Relaxed structures: Sr

In pure Sr, a fraction x of the Sr atoms was replaced by Pb. Every composition used one cell of 8 atoms, and the atoms and the lattice relaxed.

Sr (Fm-3m), relaxed in PBE (CP2K):
{"group": "Fm-3m", "cell": {"a": 6.098}, "sites": [["Sr", "4a", 0, 0, 0]]}

Sr5Pb3 (I4/mmm), unstable to distortion according to a learned potential, relaxed in PBEsol (VASP):
{"group": "I4/mmm", "cell": {"a": 7.436, "c": 10.162}, "sites": [["Pb", "2a", 0, 0, 0], ["Pb", "4c", 0, 0.5, 0], ["Sr", "2b", 0, 0, 0.5], ["Sr", "8f", 0.25, 0.25, 0.25]]}

Sr5Pb3 (I4/mmm), unstable to distortion according to a learned potential, relaxed in PBE (CP2K):
{"group": "I4/mmm", "cell": {"a": 7.724, "c": 10.427}, "sites": [["Pb", "2a", 0, 0, 0], ["Pb", "4c", 0, 0.5, 0], ["Sr", "2b", 0, 0, 0.5], ["Sr", "8f", 0.25, 0.25, 0.25]]}

SrPb (P4/mmm), relaxed in r2SCAN (VASP):
{"group": "P4/mmm", "cell": {"a": 3.756, "c": 4.794}, "sites": [["Pb", "1a", 0, 0, 0], ["Sr", "1d", 0.5, 0.5, 0.5]]}

SrPb (P4/mmm), relaxed in PBEsol (VASP):
{"group": "P4/mmm", "cell": {"a": 3.703, "c": 4.757}, "sites": [["Pb", "1a", 0, 0, 0], ["Sr", "1d", 0.5, 0.5, 0.5]]}

SrPb (P4/mmm), relaxed in PBE (CP2K):
{"group": "P4/mmm", "cell": {"a": 3.849, "c": 4.845}, "sites": [["Pb", "1a", 0, 0, 0], ["Sr", "1d", 0.5, 0.5, 0.5]]}

SrPb3 (Pm-3m), relaxed in r2SCAN (VASP):
{"group": "Pm-3m", "cell": {"a": 5.013}, "sites": [["Pb", "3c", 0, 0.5, 0.5], ["Sr", "1a", 0, 0, 0]]}

SrPb3 (Pm-3m), relaxed in PBEsol (VASP):
{"group": "Pm-3m", "cell": {"a": 4.949}, "sites": [["Pb", "3c", 0, 0.5, 0.5], ["Sr", "1a", 0, 0, 0]]}

SrPb3 (Pm-3m), relaxed in PBE (CP2K):
{"group": "Pm-3m", "cell": {"a": 5.102}, "sites": [["Pb", "3c", 0, 0.5, 0.5], ["Sr", "1a", 0, 0, 0]]}

Pb (Fm-3m), relaxed in r2SCAN (VASP):
{"group": "Fm-3m", "cell": {"a": 4.986}, "sites": [["Pb", "4a", 0, 0, 0]]}

Pb (Fm-3m), relaxed in PBE (CP2K):
{"group": "Fm-3m", "cell": {"a": 5.076}, "sites": [["Pb", "4a", 0, 0, 0]]}
